Relaxed structures: LiF

Hydrostatic pressure was applied to LiF. The atoms and the lattice relaxed at each pressure.

LiF (Fm-3m), relaxed in WC (GPAW):
{"group": "Fm-3m", "cell": {"a": 4.041}, "sites": [["F", "4b", 0, 0, 0.5], ["Li", "4a", 0, 0, 0]]}

LiF (Fm-3m), at 3 GPa, relaxed in PBEsol (Quantum ESPRESSO):
{"group": "Fm-3m", "cell": {"a": 3.948}, "sites": [["F", "4b", 0, 0, 0.5], ["Li", "4a", 0, 0, 0]]}

LiF (Fm-3m), at 3 GPa, relaxed in WC (GPAW):
{"group": "Fm-3m", "cell": {"a": 3.992}, "sites": [["F", "4b", 0, 0, 0.5], ["Li", "4a", 0, 0, 0]]}

LiF (Fm-3m), at 6 GPa, relaxed in PBEsol (Quantum ESPRESSO):
{"group": "Fm-3m", "cell": {"a": 3.906}, "sites": [["F", "4b", 0, 0, 0.5], ["Li", "4a", 0, 0, 0]]}

LiF (Fm-3m), at 6 GPa, relaxed in WC (GPAW):
{"group": "Fm-3m", "cell": {"a": 3.949}, "sites": [["F", "4b", 0, 0, 0.5], ["Li", "4a", 0, 0, 0]]}

LiF (Fm-3m), at 12 GPa, relaxed in PBEsol (Quantum ESPRESSO):
{"group": "Fm-3m", "cell": {"a": 3.835}, "sites": [["F", "4b", 0, 0, 0.5], ["Li", "4a", 0, 0, 0]]}

LiF (Fm-3m), at 12 GPa, relaxed in WC (GPAW):
{"group": "Fm-3m", "cell": {"a": 3.878}, "sites": [["F", "4b", 0, 0, 0.5], ["Li", "4a", 0, 0, 0]]}
